Relaxed structures: TaW2N3

One point defect at a time was put into TaW2N3: N vacancy (next to 3 Ta and 3 W); W vacancy; N interstitial. The perfect cell has 24 atoms. Its lattice was held, and the atoms relaxed.

A neutral W vacancy in TaW2N3 (P-6m2), 24-atom cell, relaxed in PBE (Quantum ESPRESSO):
{"group": "P3m1", "cell": {"a": 5.801, "c": 8.675}, "sites": [["N", "1b", "1/3", "2/3", 0.0088], ["N", "1b", "1/3", "2/3", 0.3235], ["N", "1b", "1/3", "2/3", 0.6759], ["N", "3d", 0.3329, 0.1664, 0.6703], ["N", "3d", 0.3363, 0.1681, 0.9934], ["N", "3d", 0.3415, 0.1708, 0.3339], ["Ta", "1a", 0, 0, 0.4888], ["Ta", "3d", 0.5024, 0.0049, 0.4994], ["W", "1a", 0, 0, 0.8428], ["W", "3d", 0.5002, 0.0003, 0.1662], ["W", "3d", 0.5026, 0.0052, 0.8351]]}

A neutral N interstitial in TaW2N3 (P-6m2), 24-atom cell, relaxed in PBE (Quantum ESPRESSO):
{"group": "P3m1", "cell": {"a": 5.801, "c": 8.675}, "sites": [["N", "1a", 0, 0, 0.8712], ["N", "1c", "2/3", "1/3", 0.3221], ["N", "1c", "2/3", "1/3", 0.6437], ["N", "1c", "2/3", "1/3", 0.9929], ["N", "3d", 0.165, 0.3299, 0.3317], ["N", "3d", 0.1699, 0.3399, 0.6575], ["N", "3d", 0.1848, 0.3696, 0.0314], ["Ta", "1b", "1/3", "2/3", 0.5023], ["Ta", "3d", 0.3304, 0.1652, 0.4921], ["W", "1b", "1/3", "2/3", 0.1851], ["W", "1b", "1/3", "2/3", 0.846], ["W", "3d", 0.3333, 0.1666, 0.1612], ["W", "3d", 0.3606, 0.1803, 0.8167]]}
